Monoclinic Sc2IrNiPt2 from first principles

Sc2IrNiPt2 was derived from Sc2IrNi3 (R-3m) by replacing 66.7% of the Ni by Pt in an ordered pattern.

The DFT code relaxed the cell in r2SCAN, with the DFT code's soft PAW datasets, plane waves to 500 eV, Gaussian smearing of 0.1 eV. A copy was also relaxed with the machine-learned potential PET-OMat-S.

Computing times, on virtual CPUs of a shared AMD EPYC server
Method | k-points | One run
r2SCAN | 10×10×10 | 2.7 min on 1 CPU
r2SCAN (second run) | 10×10×10 | 94 s on 1 CPU
PET-OMat-S | n/a | under 1 s on 1 CPU
One run is the wall time to compute the 6-atom cell from scratch, at fixed geometry with those k-points, plus any analysis of its bands, orbitals and charges, which differs between methods.

A machine-learned potential finds that this structure, once disturbed, distorts and gains at least 5 meV per atom. The properties listed below are for a state with no moment on Ni. The density of states is a broadened average over interpolated bands, and can be 20% or more from the value at the Fermi level itself.

data_Sc2IrNiPt2
_symmetry_space_group_name_H-M 'C2/m'
_symmetry_Int_Tables_number 12
_cell_length_a 8.471
_cell_length_b 5.287
_cell_length_c 5.033
_cell_angle_alpha 90
_cell_angle_beta 121.1
_cell_angle_gamma 90
loop_
_atom_site_label
_atom_site_fract_x
_atom_site_fract_y
_atom_site_fract_z
Sc1 0.3707 0 0.1222
Ni1 0 0 0.5
Pt1 0.25 0.25 0.5
Ir1 0 0 0

At 0 K, PBEsol in a DFT program finds it unstable, with imaginary vibration at the zone centre (down to 42i cm⁻¹).

Property | r2SCAN | PET-OMat-S
Formation energy (eV/atom) | −0.910 | −0.848
Volume per atom (Å³) | 16.08 | 16.41
Bulk modulus (GPa) | 197 | 175
Density of states within 0.4 eV of E_F (states/eV per atom) | 0.79 | n/a
Shear modulus (GPa) | 84 | 75
Debye temperature from elasticity (K) | 341 | 323

It has no band gap in r2SCAN.